Relaxed structures from a DFT study of interstitial Cr in ZrO2 (P42/nmc)

They can include metastable forms and reference structures, such as a clean host or a free molecule. Learned potentials proposed many of the starting structures, and made any amorphous part.

A periodic cell (CrO40Zr20, charge +3, net moment 3 μB), relaxed in HSE06:
61
Lattice="3.6008 7.2017 -5.2272 3.6008 7.2017 5.2272 7.2017 -3.6008 -5.2272" pbc="T T T"
O 9.802 2.622 -7.973
O 8.076 4.544 -7.579
Zr 9.86 4.48 -6.513
Zr 6.302 4.558 -6.513
O 6.306 6.543 -5.739
O 6.304 2.695 -5.432
O 9.875 2.678 -5.429
O 9.904 6.278 -5.403
O 13.511 9.897 -5.38
O 8.144 0.869 -4.963
O 4.562 4.531 -4.985
O 8.03 4.511 -4.962
O 11.683 8.129 -4.986
O 8.188 8.09 -4.806
Cr 6.282 8.084 -4.516
Zr 4.631 2.681 -3.988
Zr 8.091 2.692 -3.955
Zr 11.686 6.321 -4.004
Zr 11.691 9.886 -3.877
Zr 7.894 -0.838 -3.844
Zr 4.293 6.201 -3.817
Zr 8.292 6.217 -3.837
Zr 8.285 9.963 -3.819
O 6.293 6.642 -3.204
O 6.286 9.524 -3.203
O 2.732 2.693 -3.077
O 6.211 -0.901 -2.783
O 6.371 2.697 -2.801
O 9.81 2.673 -2.799
O 9.975 6.265 -2.782
O 9.977 9.943 -2.748
O 4.605 0.938 -2.461
O 4.523 4.549 -2.362
O 11.706 8.023 -2.351
O 8.057 11.623 -2.364
O 8.116 0.741 -2.34
O 8.067 4.623 -2.341
O 4.395 8.053 -2.27
O 8.188 8.105 -2.28
Zr 2.694 0.884 -1.922
Zr 6.32 0.859 -1.28
Zr 2.677 4.416 -1.284
Zr 6.283 4.389 -1.256
Zr 9.868 4.506 -1.277
Zr 6.289 8.083 -1.334
Zr 9.924 8.093 -1.285
Zr 6.298 11.778 -1.254
O 2.638 2.425 -0.511
O 6.304 6.232 -0.444
O 6.273 9.934 -0.445
O 6.268 2.669 -0.154
O 9.878 6.294 -0.177
O 4.406 4.431 0.243
O 8.098 4.44 0.241
O 4.545 8.077 0.266
O 8.034 8.092 0.258
O 0.772 0.878 0.437
Zr 8.1 6.248 1.224
Zr 4.348 6.284 1.242
O 6.25 6.273 2.15
O 4.382 8.026 2.773

A periodic cell (CrO40Zr20, charge +2, net moment 2 μB), relaxed in HSE06:
61
Lattice="3.6008 7.2017 -5.2272 3.6008 7.2017 5.2272 7.2017 -3.6008 -5.2272" pbc="T T T"
O 9.985 2.692 -8.031
O 8.179 4.509 -7.52
Zr 6.292 4.499 -6.594
Zr 9.921 4.514 -6.525
O 6.363 2.663 -5.662
O 6.232 6.333 -5.659
O 9.869 2.717 -5.426
O 9.908 6.315 -5.45
O 13.521 9.875 -5.425
O 8.105 0.856 -4.973
O 4.545 4.473 -4.969
O 8.047 4.521 -4.969
O 8.114 8.107 -4.99
O 11.664 8.109 -4.96
Zr 4.374 2.709 -3.965
Zr 8.07 2.681 -4.01
Zr 4.514 6.313 -4.007
Zr 8.212 6.284 -3.966
Zr 11.693 6.294 -3.963
Zr 8.094 -0.905 -3.871
Zr 7.945 9.813 -3.869
Zr 11.879 9.826 -3.844
O 9.897 10.212 -3.169
O 6.252 2.661 -3.044
O 6.333 6.336 -3.045
O 6.349 -0.863 -2.793
O 2.622 2.684 -2.824
O 9.798 2.708 -2.802
O 9.964 6.315 -2.822
O 6.24 9.862 -2.794
O 4.444 0.824 -2.369
O 4.403 4.454 -2.436
O 8.18 4.549 -2.434
O 8.143 8.173 -2.368
O 8.076 0.918 -2.343
O 4.511 8.079 -2.342
O 11.683 8.23 -2.337
O 8.007 11.705 -2.293
Zr 6.292 4.498 -1.76
Zr 2.685 0.974 -1.263
Zr 6.289 0.954 -1.305
Zr 2.68 4.528 -1.273
Zr 9.903 4.465 -1.273
Zr 6.297 8.039 -1.305
Zr 9.9 8.019 -1.261
Zr 6.263 11.682 -1.3
O 6.271 2.848 -0.454
O 6.323 6.146 -0.457
O 2.715 2.708 -0.194
O 9.873 6.286 -0.192
O 6.282 9.881 -0.223
O 8.077 8.091 0.237
O 0.881 0.936 0.254
O 4.524 8.084 0.268
O 4.373 4.513 0.38
O 8.217 4.481 0.381
Cr 6.295 4.499 0.687
Zr 4.304 6.366 1.388
Zr 8.244 6.382 1.362
O 6.289 5.99 2.056
O 4.503 7.969 2.89

A periodic cell (CrO40Zr20, charge +1, net moment 1 μB), relaxed in HSE06:
61
Lattice="3.6008 7.2017 -5.2272 3.6008 7.2017 5.2272 7.2017 -3.6008 -5.2272" pbc="T T T"
O 9.895 2.735 -8.118
O 8.108 4.509 -7.609
Zr 9.95 4.502 -6.576
Zr 6.32 4.483 -6.537
O 6.312 6.255 -5.56
O 6.276 2.679 -5.521
O 9.933 2.721 -5.521
O 9.866 6.317 -5.503
O 13.578 9.905 -5.517
O 8.09 0.945 -5.026
O 4.503 4.45 -5.025
O 8.118 4.454 -5.027
O 11.686 8.139 -4.994
O 7.93 8.103 -4.842
Zr 8.048 -0.802 -3.969
Zr 8.104 2.7 -3.958
Zr 4.446 6.193 -3.973
Zr 8.162 6.201 -3.971
Zr 8.16 10.011 -3.975
Zr 4.515 2.694 -3.9
Zr 11.711 6.367 -3.902
Zr 11.703 9.902 -3.917
Cr 6.304 8.099 -3.533
O 6.3 6.148 -2.99
O 6.308 10.049 -2.986
O 6.311 -0.935 -2.875
O 2.69 2.638 -2.907
O 6.321 2.735 -2.9
O 9.888 2.664 -2.899
O 9.898 6.335 -2.875
O 9.911 9.865 -2.891
O 8.085 0.909 -2.385
O 4.464 4.469 -2.399
O 8.125 4.49 -2.386
O 11.702 8.092 -2.381
O 8.143 11.733 -2.4
O 4.543 0.924 -2.293
O 4.629 8.097 -2.309
O 7.978 8.1 -2.308
Zr 6.275 4.488 -1.362
Zr 6.334 11.716 -1.362
Zr 2.704 0.9 -1.328
Zr 6.345 0.9 -1.333
Zr 2.686 4.517 -1.309
Zr 9.864 4.5 -1.335
Zr 9.858 8.099 -1.35
Zr 6.303 8.103 -1.023
O 2.698 2.745 -0.33
O 6.232 2.697 -0.29
O 9.943 6.284 -0.275
O 6.328 6.239 -0.239
O 6.279 9.966 -0.236
O 8.12 4.464 0.232
O 4.504 4.552 0.202
O 4.491 8.127 0.322
O 8.114 8.077 0.323
O 1.077 0.898 0.384
Zr 8.098 6.236 1.325
Zr 4.492 6.308 1.326
O 6.315 6.363 2.319
O 4.465 8.077 2.934

A periodic cell (CrO40Zr20), relaxed in HSE06:
61
Lattice="3.6008 7.2017 -5.2272 3.6008 7.2017 5.2272 7.2017 -3.6008 -5.2272" pbc="T T T"
O 9.903 2.732 -8.133
O 8.109 4.509 -7.618
Zr 6.32 4.461 -6.551
Zr 9.959 4.514 -6.586
O 6.31 6.237 -5.581
O 6.278 2.67 -5.535
O 9.932 2.73 -5.533
O 9.867 6.321 -5.513
O 13.576 9.911 -5.531
O 8.105 0.952 -5.038
O 4.517 4.449 -5.046
O 8.104 4.448 -5.041
O 11.674 8.139 -4.991
O 7.917 8.101 -4.829
Zr 8.107 -0.817 -3.98
Zr 8.102 2.701 -3.961
Zr 4.494 6.219 -3.991
Zr 8.102 6.218 -3.98
Zr 8.109 9.986 -3.992
Zr 4.498 2.712 -3.907
Zr 11.697 6.367 -3.897
Zr 11.705 9.902 -3.92
Cr 6.305 8.096 -3.421
O 6.33 -0.94 -2.888
O 2.681 2.616 -2.91
O 6.31 2.737 -2.922
O 9.898 2.661 -2.924
O 6.293 6.11 -2.946
O 9.88 6.336 -2.888
O 9.902 9.866 -2.907
O 6.313 10.079 -2.935
O 8.092 0.934 -2.384
O 4.455 4.444 -2.41
O 8.122 4.462 -2.387
O 11.697 8.091 -2.389
O 8.152 11.757 -2.413
O 4.547 0.918 -2.265
O 4.624 8.089 -2.28
O 7.985 8.099 -2.278
Zr 6.267 4.485 -1.37
Zr 9.849 8.086 -1.356
Zr 6.346 11.723 -1.367
Zr 2.703 0.901 -1.313
Zr 6.362 0.901 -1.341
Zr 2.683 4.542 -1.327
Zr 9.848 4.5 -1.341
Zr 6.304 8.105 -0.991
O 6.233 2.692 -0.303
O 2.701 2.768 -0.347
O 9.939 6.279 -0.285
O 6.329 6.22 -0.229
O 6.277 9.988 -0.221
O 8.127 4.463 0.235
O 4.491 4.555 0.181
O 4.471 8.129 0.347
O 8.134 8.079 0.348
O 1.092 0.903 0.399
Zr 8.116 6.238 1.326
Zr 4.511 6.295 1.32
O 6.327 6.382 2.312
O 4.461 8.079 2.962

A periodic cell (CrO40Zr20, charge +5, net moment 1 μB), relaxed in HSE06:
61
Lattice="3.6008 7.2017 -5.2272 3.6008 7.2017 5.2272 7.2017 -3.6008 -5.2272" pbc="T T T"
O 9.806 2.648 -7.995
O 8.127 4.563 -7.654
Zr 9.937 4.466 -6.558
Zr 6.334 4.528 -6.527
O 6.457 6.315 -5.569
O 9.828 6.357 -5.472
O 6.233 2.721 -5.433
O 9.973 2.676 -5.433
O 13.632 10.024 -5.373
O 8.05 1 -5.095
O 8.156 4.398 -5.095
O 11.76 8.173 -5.075
O 4.484 4.503 -4.993
O 4.825 8.041 -4.781
O 7.778 8.157 -4.779
Zr 7.931 -0.685 -4.046
Zr 8.277 6.083 -4.047
Zr 4.59 2.653 -3.939
Zr 8.104 2.699 -3.949
Zr 11.75 6.387 -3.912
Cr 6.301 8.098 -3.907
Zr 11.703 9.9 -3.908
Zr 4.29 6.124 -3.819
Zr 8.313 10.074 -3.82
O 6.364 6.608 -3.068
O 6.24 9.587 -3.066
O 6.312 -0.889 -2.866
O 2.752 2.685 -2.923
O 9.895 6.286 -2.867
O 6.376 2.641 -2.784
O 9.831 2.758 -2.783
O 9.999 9.95 -2.769
O 8.228 0.774 -2.488
O 7.98 4.624 -2.486
O 4.561 4.574 -2.389
O 11.68 8.035 -2.426
O 8.044 11.625 -2.389
O 4.563 0.893 -2.333
O 4.532 7.939 -2.286
O 8.075 8.257 -2.283
Zr 2.703 0.898 -1.544
Zr 6.438 0.849 -1.445
Zr 9.77 4.548 -1.446
Zr 2.671 4.469 -1.299
Zr 9.871 8.131 -1.331
Zr 6.254 4.364 -1.187
Zr 6.351 11.835 -1.186
Zr 6.303 8.1 -1.065
O 2.546 2.683 -0.341
O 6.297 6.238 -0.285
O 6.305 9.962 -0.286
O 9.979 6.241 -0.244
O 6.173 2.574 -0.147
O 8.045 4.426 0.152
O 4.519 4.494 0.235
O 8.087 8.049 0.301
O 4.514 8.15 0.299
Zr 8.057 6.211 1.317
Zr 4.415 6.344 1.286
O 6.252 6.311 2.305
O 4.444 8.107 2.893

A periodic cell (CrO40Zr20, charge +2), relaxed in HSE06:
61
Lattice="3.6008 7.2017 -5.2272 3.6008 7.2017 5.2272 7.2017 -3.6008 -5.2272" pbc="T T T"
O 9.925 2.71 -8.109
O 8.037 4.503 -7.665
Zr 9.874 4.499 -6.6
Zr 6.293 4.499 -6.44
O 6.302 2.665 -5.492
O 9.918 2.698 -5.505
O 6.285 6.332 -5.492
O 9.87 6.281 -5.52
O 13.472 9.898 -5.506
O 8.11 0.873 -5.001
O 4.513 4.517 -5.012
O 8.073 4.479 -5.011
O 8.116 8.067 -5.017
O 11.676 8.067 -5.025
Zr 4.457 2.731 -3.953
Zr 8.129 6.264 -3.951
Zr 11.696 6.297 -3.964
Zr 11.805 9.802 -3.954
Zr 8.093 -0.903 -3.928
Zr 8.061 2.662 -3.942
Zr 4.524 6.335 -3.942
Zr 8 9.787 -3.94
O 6.325 -0.903 -2.871
O 2.668 2.688 -2.895
O 6.275 2.709 -2.884
O 9.863 2.686 -2.883
O 6.31 6.287 -2.884
O 9.919 6.309 -2.896
O 6.261 9.899 -2.872
O 9.897 9.971 -2.94
O 4.491 0.875 -2.392
O 8.087 0.923 -2.377
O 4.464 4.486 -2.404
O 8.124 4.51 -2.405
O 4.502 8.073 -2.376
O 8.097 8.121 -2.392
O 11.694 8.145 -2.391
O 8.15 11.696 -2.44
Zr 6.295 4.498 -1.464
Zr 6.313 11.696 -1.371
Zr 2.701 0.912 -1.332
Zr 6.3 0.911 -1.301
Zr 2.677 4.506 -1.344
Zr 9.908 4.49 -1.342
Zr 6.289 8.084 -1.3
Zr 9.885 8.084 -1.329
O 2.739 2.693 -0.277
O 9.848 6.303 -0.277
O 6.318 9.915 -0.294
O 6.297 2.764 -0.226
O 6.291 6.231 -0.226
O 0.874 0.923 0.226
O 4.51 8.13 0.202
O 8.071 8.13 0.211
O 4.553 4.495 0.271
O 8.034 4.499 0.273
Cr 6.294 4.499 1.266
Zr 4.386 6.396 1.274
Zr 8.188 6.41 1.287
O 6.29 6.227 2.287
O 4.492 8.053 2.836

A periodic cell (CrO40Zr20, charge +5, net moment 1 μB), relaxed in HSE06:
61
Lattice="3.6008 7.2017 -5.2272 3.6008 7.2017 5.2272 7.2017 -3.6008 -5.2272" pbc="T T T"
O 9.782 2.591 -7.929
O 8.103 4.564 -7.614
Zr 9.877 4.494 -6.51
Zr 6.323 4.555 -6.507
O 6.348 6.521 -5.699
O 6.296 2.692 -5.407
O 9.885 2.686 -5.402
O 9.845 6.36 -5.393
O 13.591 9.989 -5.314
O 8.127 0.896 -5.005
O 4.547 4.523 -4.983
O 8.045 4.495 -5.003
O 11.752 8.165 -5.038
O 7.915 8.125 -4.865
Cr 6.277 8.079 -4.413
Zr 4.631 2.641 -3.989
Zr 8.091 2.699 -3.978
Zr 11.707 6.361 -4
Zr 7.894 -0.779 -3.889
Zr 8.302 6.169 -3.871
Zr 11.689 9.886 -3.856
Zr 4.268 6.135 -3.758
Zr 8.306 10.026 -3.763
O 6.303 6.741 -3.219
O 6.274 9.418 -3.215
O 2.737 2.694 -3.054
O 6.238 -0.876 -2.8
O 6.396 2.662 -2.757
O 9.784 2.709 -2.754
O 9.959 6.234 -2.796
O 9.992 9.973 -2.705
O 4.601 0.936 -2.472
O 8.192 0.702 -2.397
O 4.538 4.553 -2.368
O 7.995 4.664 -2.396
O 11.679 8.004 -2.388
O 8.041 11.617 -2.373
O 4.383 8.011 -2.303
O 8.204 8.127 -2.326
Zr 2.695 0.884 -1.887
Zr 6.396 0.861 -1.393
Zr 9.795 4.503 -1.387
Zr 2.653 4.423 -1.275
Zr 6.286 8.081 -1.28
Zr 9.907 8.082 -1.284
Zr 6.243 4.337 -1.183
Zr 6.338 11.831 -1.183
O 2.578 2.45 -0.467
O 6.273 6.226 -0.438
O 6.306 9.939 -0.438
O 9.938 6.217 -0.169
O 6.187 2.574 -0.091
O 4.42 4.437 0.244
O 8.032 4.404 0.19
O 4.522 8.121 0.244
O 8.063 8.05 0.23
O 1.034 0.845 0.39
Zr 8.085 6.21 1.229
Zr 4.349 6.323 1.246
O 6.249 6.273 2.171
O 4.389 8.02 2.768

A periodic cell (CrO40Zr20, charge +6), relaxed in DD-RSH-CAM:
61
Lattice="3.6008 7.2017 -5.2272 3.6008 7.2017 5.2272 7.2017 -3.6008 -5.2272" pbc="T T T"
O 9.784 2.635 -7.972
O 8.132 4.581 -7.661
Zr 9.93 4.455 -6.565
Zr 6.348 4.524 -6.515
O 6.516 6.317 -5.578
O 9.833 6.357 -5.479
O 6.222 2.725 -5.418
O 9.986 2.673 -5.42
O 13.65 10.057 -5.342
O 8.04 1.019 -5.108
O 8.168 4.377 -5.109
O 11.775 8.19 -5.086
O 4.488 4.522 -4.974
O 4.889 8.022 -4.753
O 7.721 8.179 -4.749
Zr 7.914 -0.657 -4.079
Zr 8.293 6.054 -4.082
Zr 4.605 2.654 -3.932
Zr 8.105 2.698 -3.944
Zr 11.748 6.403 -3.916
Cr 6.305 8.102 -3.923
Zr 11.704 9.902 -3.907
Zr 4.26 6.112 -3.771
Zr 8.35 10.092 -3.771
O 6.383 6.685 -3.099
O 6.225 9.519 -3.099
O 6.323 -0.881 -2.879
O 2.751 2.667 -2.939
O 9.882 6.288 -2.878
O 6.393 2.629 -2.766
O 9.816 2.771 -2.766
O 10.026 9.965 -2.743
O 8.26 0.755 -2.51
O 7.948 4.645 -2.51
O 4.561 4.571 -2.374
O 11.68 8.02 -2.432
O 8.047 11.631 -2.373
O 4.582 0.909 -2.311
O 4.521 7.896 -2.276
O 8.085 8.313 -2.272
Zr 2.703 0.899 -1.611
Zr 6.471 0.838 -1.467
Zr 9.736 4.562 -1.469
Zr 2.66 4.473 -1.286
Zr 9.879 8.143 -1.339
Zr 6.242 4.333 -1.157
Zr 6.365 11.869 -1.157
Zr 6.303 8.102 -1.013
O 2.498 2.68 -0.349
O 6.31 6.222 -0.312
O 9.975 6.242 -0.251
O 6.298 9.981 -0.31
O 6.159 2.544 -0.115
O 8.033 4.411 0.141
O 4.521 4.48 0.254
O 8.069 8.051 0.316
O 4.537 8.151 0.315
Zr 8.057 6.197 1.309
Zr 4.401 6.344 1.293
O 6.253 6.335 2.288
O 4.424 8.099 2.915

A periodic cell (CrO40Zr20, charge +5, net moment 3 μB), relaxed in DD-RSH-CAM:
61
Lattice="3.6008 7.2017 -5.2272 3.6008 7.2017 5.2272 7.2017 -3.6008 -5.2272" pbc="T T T"
O 9.849 2.674 -7.998
O 8.037 4.563 -7.634
Zr 9.708 4.542 -6.5
Zr 6.235 4.561 -6.547
O 6.005 6.535 -5.63
O 6.307 2.715 -5.464
O 9.861 2.737 -5.43
O 9.854 6.362 -5.399
O 13.602 9.906 -5.418
O 8.124 0.984 -5.058
O 11.748 8.136 -5.05
O 4.531 4.429 -5.039
O 8.012 4.589 -5.034
O 7.873 8.099 -4.928
O 4.387 8.075 -4.412
Cr 6.166 8.094 -4.355
Zr 7.93 -0.689 -3.959
Zr 4.632 2.614 -3.994
Zr 8.085 2.783 -3.996
Zr 11.765 6.348 -4.01
Zr 4.34 6.045 -3.885
Zr 11.738 9.87 -3.893
Zr 8.33 6.266 -3.829
Zr 8.306 9.967 -3.837
O 6.283 6.718 -3.137
O 6.278 9.461 -3.147
O 2.768 2.658 -3.008
O 6.275 -0.968 -2.821
O 6.382 2.673 -2.816
O 9.792 2.711 -2.818
O 10.019 6.244 -2.817
O 9.996 9.951 -2.787
O 4.622 0.87 -2.489
O 8.159 0.747 -2.419
O 4.551 4.535 -2.391
O 8.031 4.652 -2.412
O 11.744 8.043 -2.425
O 8.273 8.089 -2.378
O 8.029 11.607 -2.421
Zr 2.726 0.869 -1.829
O 4.47 8.054 -1.821
Zr 6.386 0.848 -1.396
Zr 9.825 4.496 -1.367
Zr 2.685 4.49 -1.299
Zr 9.995 8.103 -1.316
Zr 6.276 4.353 -1.229
Zr 6.477 8.06 -1.246
Zr 6.301 11.77 -1.246
O 2.359 2.43 -0.413
O 6.371 6.187 -0.392
O 6.32 9.918 -0.394
O 6.203 2.591 -0.169
O 9.944 6.273 -0.223
O 4.372 4.422 0.207
O 8.113 4.387 0.185
O 8.101 8.051 0.209
O 4.577 8.086 0.3
Zr 8.101 6.19 1.222
Zr 4.349 6.287 1.272
O 6.261 6.276 2.209
O 4.415 7.998 2.82

A periodic cell (CrO40Zr20, charge +4, net moment 2 μB), relaxed in DD-RSH-CAM:
61
Lattice="3.6008 7.2017 -5.2272 3.6008 7.2017 5.2272 7.2017 -3.6008 -5.2272" pbc="T T T"
O 9.785 2.609 -7.967
O 8.085 4.564 -7.587
Zr 9.867 4.488 -6.51
Zr 6.313 4.557 -6.514
O 6.317 6.528 -5.712
O 6.297 2.696 -5.431
O 9.883 2.683 -5.424
O 9.873 6.326 -5.413
O 13.553 9.95 -5.361
O 8.136 0.888 -4.977
O 4.541 4.521 -4.973
O 8.037 4.503 -4.977
O 11.726 8.148 -5.006
O 8.022 8.106 -4.828
Cr 6.277 8.08 -4.439
Zr 4.632 2.652 -3.988
Zr 8.09 2.7 -3.972
Zr 11.706 6.344 -4.004
Zr 7.89 -0.804 -3.88
Zr 8.303 6.193 -3.862
Zr 11.69 9.886 -3.872
Zr 4.274 6.165 -3.795
Zr 8.3 9.998 -3.801
O 6.298 6.712 -3.214
O 6.28 9.45 -3.209
O 2.737 2.683 -3.068
O 6.224 -0.887 -2.813
O 6.385 2.675 -2.791
O 9.793 2.695 -2.788
O 9.972 6.239 -2.81
O 9.988 9.954 -2.745
O 4.603 0.939 -2.453
O 8.16 0.713 -2.362
O 4.532 4.56 -2.352
O 8.025 4.65 -2.364
O 11.696 8.002 -2.359
O 8.046 11.612 -2.357
O 4.384 8.024 -2.261
O 8.203 8.11 -2.286
Zr 2.695 0.884 -1.895
Zr 6.366 0.857 -1.357
Zr 2.662 4.425 -1.281
Zr 9.823 4.506 -1.35
Zr 6.288 8.08 -1.306
Zr 9.915 8.088 -1.284
Zr 6.263 4.364 -1.214
Zr 6.319 11.805 -1.211
O 2.612 2.443 -0.479
O 6.303 6.228 -0.447
O 6.282 9.936 -0.447
O 9.911 6.252 -0.19
O 6.225 2.615 -0.138
O 8.059 4.42 0.222
O 4.426 4.442 0.255
O 4.528 8.101 0.271
O 8.059 8.071 0.255
O 0.927 0.865 0.428
Zr 8.085 6.227 1.223
Zr 4.346 6.315 1.251
O 6.25 6.282 2.158
O 4.386 8.012 2.791

A periodic cell (CrO40Zr20, charge +3, net moment 3 μB), relaxed in DD-RSH-CAM:
61
Lattice="3.6008 7.2017 -5.2272 3.6008 7.2017 5.2272 7.2017 -3.6008 -5.2272" pbc="T T T"
O 9.797 2.628 -7.98
O 8.073 4.55 -7.564
Zr 9.859 4.482 -6.508
Zr 6.302 4.558 -6.512
O 6.309 6.553 -5.765
O 6.308 2.694 -5.44
O 9.872 2.678 -5.436
O 9.903 6.281 -5.407
O 13.513 9.899 -5.389
O 4.571 4.535 -4.973
O 11.68 8.132 -4.974
O 8.148 0.867 -4.949
O 8.026 4.511 -4.949
O 8.194 8.09 -4.782
Cr 6.283 8.084 -4.535
Zr 4.639 2.68 -3.993
Zr 8.09 2.691 -3.953
Zr 11.684 6.321 -4.008
Zr 11.691 9.885 -3.874
Zr 7.889 -0.841 -3.835
Zr 4.287 6.203 -3.814
Zr 8.296 6.218 -3.828
Zr 8.29 9.962 -3.815
O 6.292 6.65 -3.222
O 6.286 9.517 -3.221
O 2.733 2.683 -3.104
O 6.204 -0.908 -2.788
O 6.373 2.71 -2.813
O 9.806 2.659 -2.811
O 9.982 6.272 -2.786
O 9.982 9.937 -2.756
O 4.618 0.948 -2.451
O 8.059 11.62 -2.352
O 8.115 0.733 -2.325
O 4.521 4.551 -2.35
O 8.067 4.63 -2.326
O 11.709 8.017 -2.336
O 8.19 8.105 -2.257
O 4.393 8.053 -2.249
Zr 2.692 0.884 -1.952
Zr 6.32 0.86 -1.276
Zr 2.676 4.415 -1.283
Zr 6.284 4.387 -1.255
Zr 9.865 4.506 -1.274
Zr 6.289 8.083 -1.337
Zr 9.925 8.09 -1.281
Zr 6.297 11.781 -1.252
O 2.643 2.415 -0.536
O 6.308 6.227 -0.465
O 6.269 9.939 -0.466
O 6.266 2.668 -0.162
O 9.88 6.291 -0.182
O 4.398 4.429 0.255
O 8.1 4.437 0.254
O 4.541 8.078 0.278
O 8.039 8.092 0.272
O 0.769 0.878 0.457
Zr 8.102 6.247 1.219
Zr 4.341 6.286 1.239
O 6.25 6.284 2.124
O 4.365 8.017 2.782

A periodic cell (CrO40Zr20, charge +2, net moment 2 μB), relaxed in DD-RSH-CAM:
61
Lattice="3.6008 7.2017 -5.2272 3.6008 7.2017 5.2272 7.2017 -3.6008 -5.2272" pbc="T T T"
O 9.987 2.692 -8.04
O 8.179 4.509 -7.504
Zr 6.293 4.499 -6.599
Zr 9.92 4.514 -6.523
O 6.367 2.665 -5.674
O 6.228 6.331 -5.671
O 9.907 6.315 -5.458
O 9.874 2.717 -5.431
O 13.516 9.876 -5.43
O 8.105 0.856 -4.962
O 4.543 4.475 -4.957
O 8.05 4.519 -4.957
O 8.113 8.105 -4.978
O 11.668 8.109 -4.945
Zr 4.37 2.712 -3.965
Zr 8.073 2.68 -4.012
Zr 4.512 6.314 -4.009
Zr 8.217 6.281 -3.967
Zr 11.692 6.294 -3.964
Zr 8.094 -0.904 -3.873
Zr 7.938 9.807 -3.868
Zr 11.884 9.824 -3.838
O 9.894 10.226 -3.187
O 6.253 2.667 -3.061
O 6.333 6.33 -3.061
O 6.352 -0.862 -2.805
O 2.618 2.675 -2.835
O 9.796 2.709 -2.812
O 9.967 6.324 -2.833
O 6.237 9.861 -2.806
O 4.446 0.817 -2.359
O 4.396 4.45 -2.429
O 8.187 4.553 -2.427
O 8.141 8.18 -2.359
O 8.075 0.917 -2.328
O 4.512 8.081 -2.327
O 11.69 8.237 -2.324
O 8.007 11.704 -2.277
Zr 6.291 4.498 -1.786
Zr 2.684 0.968 -1.265
Zr 6.289 0.954 -1.304
Zr 2.686 4.528 -1.265
Zr 9.897 4.465 -1.265
Zr 6.296 8.039 -1.304
Zr 9.902 8.025 -1.263
Zr 6.264 11.682 -1.298
O 6.27 2.846 -0.48
O 6.324 6.148 -0.482
O 2.719 2.704 -0.203
O 9.869 6.289 -0.201
O 6.284 9.882 -0.23
O 8.078 8.093 0.25
O 0.881 0.936 0.266
O 4.52 8.084 0.283
O 4.368 4.512 0.409
O 8.222 4.483 0.41
Cr 6.294 4.499 0.663
Zr 4.299 6.37 1.393
Zr 8.251 6.388 1.364
O 6.291 5.976 2.038
O 4.497 7.961 2.903

A periodic cell (CrO40Zr20, charge +1, net moment 1 μB), relaxed in DD-RSH-CAM:
61
Lattice="3.6008 7.2017 -5.2272 3.6008 7.2017 5.2272 7.2017 -3.6008 -5.2272" pbc="T T T"
O 9.895 2.733 -8.132
O 8.108 4.511 -7.598
Zr 9.949 4.502 -6.576
Zr 6.321 4.486 -6.535
O 6.313 6.259 -5.576
O 6.276 2.677 -5.535
O 9.934 2.722 -5.535
O 9.863 6.315 -5.513
O 13.582 9.902 -5.529
O 8.091 0.945 -5.011
O 4.501 4.45 -5.012
O 8.117 4.453 -5.011
O 11.681 8.14 -4.981
O 7.926 8.103 -4.83
Zr 8.045 -0.799 -3.97
Zr 8.105 2.699 -3.956
Zr 4.443 6.19 -3.975
Zr 8.165 6.199 -3.971
Zr 8.164 10.014 -3.977
Zr 4.516 2.696 -3.899
Zr 11.712 6.369 -3.902
Zr 11.703 9.902 -3.916
Cr 6.304 8.099 -3.521
O 6.299 6.127 -3.02
O 6.309 10.07 -3.016
O 6.31 -0.935 -2.888
O 2.69 2.637 -2.921
O 6.321 2.736 -2.911
O 9.888 2.664 -2.91
O 9.898 6.335 -2.887
O 9.911 9.867 -2.905
O 8.082 0.908 -2.372
O 4.461 4.47 -2.389
O 8.127 4.491 -2.373
O 11.702 8.09 -2.37
O 8.146 11.732 -2.389
O 4.541 0.926 -2.282
O 4.626 8.098 -2.285
O 7.981 8.099 -2.284
Zr 6.273 4.49 -1.369
Zr 6.335 11.714 -1.37
Zr 2.704 0.9 -1.33
Zr 6.34 0.9 -1.33
Zr 2.686 4.515 -1.306
Zr 9.868 4.499 -1.332
Zr 9.859 8.099 -1.35
Zr 6.303 8.103 -1.008
O 2.698 2.741 -0.346
O 6.228 2.7 -0.303
O 6.329 6.234 -0.252
O 9.946 6.286 -0.285
O 6.278 9.971 -0.249
O 8.126 4.463 0.245
O 4.505 4.552 0.215
O 4.498 8.127 0.337
O 8.107 8.077 0.337
O 1.081 0.898 0.396
Zr 8.096 6.234 1.326
Zr 4.491 6.305 1.327
O 6.315 6.364 2.305
O 4.467 8.075 2.945

A periodic cell (CrO40Zr20, charge +5, net moment 1 μB), relaxed in DD-RSH-CAM:
61
Lattice="3.6008 7.2017 -5.2272 3.6008 7.2017 5.2272 7.2017 -3.6008 -5.2272" pbc="T T T"
O 9.799 2.65 -8.006
O 8.128 4.569 -7.646
Zr 9.936 4.461 -6.556
Zr 6.337 4.525 -6.534
O 6.464 6.302 -5.592
O 9.822 6.358 -5.487
O 6.227 2.722 -5.44
O 9.979 2.675 -5.44
O 13.633 10.032 -5.382
O 8.051 1.007 -5.085
O 8.155 4.39 -5.085
O 11.76 8.175 -5.065
O 4.478 4.5 -4.976
O 4.843 8.039 -4.763
O 7.761 8.16 -4.762
Zr 7.931 -0.68 -4.053
Zr 8.277 6.078 -4.052
Zr 4.589 2.648 -3.94
Zr 8.103 2.698 -3.947
Zr 11.757 6.388 -3.911
Cr 6.301 8.098 -3.899
Zr 11.704 9.901 -3.91
Zr 4.283 6.123 -3.815
Zr 8.321 10.076 -3.815
O 6.365 6.618 -3.085
O 6.239 9.577 -3.083
O 6.31 -0.882 -2.884
O 2.753 2.677 -2.936
O 9.897 6.281 -2.884
O 6.376 2.64 -2.794
O 9.83 2.758 -2.794
O 10.006 9.947 -2.779
O 8.235 0.773 -2.481
O 7.973 4.624 -2.48
O 4.565 4.579 -2.375
O 11.68 8.029 -2.419
O 8.04 11.62 -2.375
O 4.567 0.898 -2.318
O 4.524 7.935 -2.264
O 8.082 8.262 -2.262
Zr 6.442 0.848 -1.455
Zr 2.702 0.898 -1.544
Zr 9.765 4.55 -1.455
Zr 2.667 4.472 -1.306
Zr 9.872 8.136 -1.329
Zr 6.254 4.361 -1.175
Zr 6.351 11.838 -1.175
Zr 6.303 8.1 -1.058
O 2.541 2.695 -0.364
O 6.304 6.233 -0.299
O 9.985 6.241 -0.259
O 6.298 9.966 -0.3
O 6.173 2.567 -0.155
O 8.045 4.424 0.163
O 4.524 4.497 0.251
O 8.08 8.048 0.314
O 4.521 8.151 0.313
Zr 8.051 6.209 1.317
Zr 4.417 6.349 1.286
O 6.252 6.32 2.293
O 4.439 8.101 2.909
